Relaxed structures: Hf3NbCN2

Films of Hf3NbCN2 with (010) faces were cut to different thicknesses. Each has the bulk's composition, and bare surfaces. Indices refer to the conventional cell of the ordered crystal (Imm2). On the tetragonal axes of the simpler crystal in which Nb and Hf aren't told apart, (010) is of the type {100}. The in-plane lattice was held at the bulk's, and all atoms relaxed.

The (010) surface of Hf3NbCN2 (Imm2), 4.5 Å film, relaxed in r2SCAN:
14
Lattice="9.1207 0 0 0 4.4445 0 0 0 15.2531" pbc="T T F"
N 6.826 0 6.305
C 2.314 0 6.37
N 9.095 2.222 6.443
Hf 0.049 0 6.546
Hf 4.56 0 6.535
Hf 6.957 2.222 6.578
Nb 2.122 2.222 6.709
Nb 6.682 0 8.544
Hf 2.397 0 8.675
Hf 0 2.222 8.718
Hf 4.61 2.222 8.707
N 4.534 0 8.81
N 2.265 2.222 8.948
C 6.874 2.222 8.883

The (010) surface of Hf3NbCN2 (Imm2), 4.5 Å film, relaxed in PBEsol:
14
Lattice="9.0714 0 0 0 4.4368 0 0 0 15.2531" pbc="T T F"
N 6.786 0 6.341
C 2.298 0 6.383
Hf 4.533 0 6.535
N 9.063 2.218 6.46
Hf 0.039 0 6.567
Hf 6.929 2.218 6.589
Nb 2.103 2.218 6.707
Nb 6.639 0 8.546
Hf 2.393 0 8.664
Hf 4.575 2.218 8.686
Hf 9.069 2.218 8.718
N 4.527 0 8.793
N 2.25 2.218 8.912
C 6.833 2.218 8.87

The (010) surface of Hf3NbCN2 (Imm2), 6.8 Å film, relaxed in r2SCAN:
21
Lattice="9.1207 0 0 0 4.4445 0 0 0 17.5063" pbc="T T F"
C 2.301 0 6.334
N 6.834 0 6.315
N 9.083 2.222 6.368
Hf 0.014 0 6.485
Hf 4.58 0 6.61
Hf 6.967 2.222 6.602
Nb 2.108 2.222 6.717
Hf 2.284 0 8.753
N 4.501 0 8.753
Nb 6.792 0 8.753
Hf 0.023 2.222 8.753
N 2.28 2.222 8.753
Hf 4.644 2.222 8.753
C 6.91 2.222 8.753
Nb 2.108 2.222 10.789
Hf 4.58 0 10.896
Hf 6.967 2.222 10.905
Hf 0.014 0 11.021
N 9.083 2.222 11.139
C 2.301 0 11.173
N 6.834 0 11.192

The (010) surface of Hf3NbCN2 (Imm2), 6.8 Å film, relaxed in PBEsol:
21
Lattice="9.0714 0 0 0 4.4368 0 0 0 17.5063" pbc="T T F"
C 2.286 0 6.36
N 6.802 0 6.353
N 9.045 2.218 6.398
Hf 0.007 0 6.52
Hf 4.555 0 6.623
Hf 6.933 2.218 6.614
Nb 2.092 2.218 6.725
Hf 2.291 0 8.753
N 4.495 0 8.753
Nb 6.734 0 8.753
Hf 0.022 2.218 8.753
N 2.266 2.218 8.753
Hf 4.604 2.218 8.753
C 6.865 2.218 8.753
Nb 2.092 2.218 10.781
Hf 4.555 0 10.883
Hf 6.933 2.218 10.892
Hf 0.007 0 10.987
C 2.286 0 11.146
N 9.045 2.218 11.108
N 6.802 0 11.153

The (010) surface of Hf3NbCN2 (Imm2), 9.0 Å film, relaxed in r2SCAN:
28
Lattice="9.1207 0 0 0 4.4445 0 0 0 19.7594" pbc="T T F"
N 6.823 0 6.335
C 2.29 0 6.353
N 9.085 2.222 6.439
Hf 0.015 0 6.54
Hf 4.563 0 6.52
Hf 6.966 2.222 6.574
Nb 2.091 2.222 6.69
N 4.511 0 8.666
Hf 4.604 2.222 8.683
C 6.888 2.222 8.733
Hf 2.341 0 8.782
Nb 6.757 0 8.794
Hf 0.019 2.222 8.796
N 2.33 2.222 8.771
C 2.328 0 11.026
Hf 4.58 0 10.964
N 6.89 0 10.988
Nb 2.197 2.222 10.966
Hf 6.902 2.222 10.977
Hf 0.043 0 11.076
N 9.072 2.222 11.094
Nb 6.651 0 13.069
Hf 2.406 0 13.186
Hf 0.003 2.222 13.24
Hf 4.576 2.222 13.219
N 4.525 0 13.321
N 2.263 2.222 13.425
C 6.851 2.222 13.406

The (010) surface of Hf3NbCN2 (Imm2), 9.0 Å film, relaxed in PBEsol:
28
Lattice="9.0714 0 0 0 4.4368 0 0 0 19.7594" pbc="T T F"
C 2.277 0 6.387
N 6.791 0 6.381
N 9.045 2.218 6.479
Hf 0.005 0 6.584
Hf 4.543 0 6.553
Hf 6.931 2.218 6.602
Nb 2.074 2.218 6.722
N 4.5 0 8.687
Hf 4.578 2.218 8.695
C 6.847 2.218 8.748
Hf 2.342 0 8.783
Nb 6.706 0 8.801
Hf 0.017 2.218 8.808
N 2.309 2.218 8.784
C 2.311 0 11.011
Hf 4.553 0 10.951
N 6.845 0 10.975
Nb 2.17 2.218 10.958
Hf 6.878 2.218 10.976
Hf 0.042 0 11.064
N 9.035 2.218 11.073
Nb 6.609 0 13.037
Hf 2.395 0 13.157
Hf 0.008 2.218 13.207
Hf 4.541 2.218 13.175
N 4.509 0 13.28
N 2.255 2.218 13.378
C 6.812 2.218 13.372
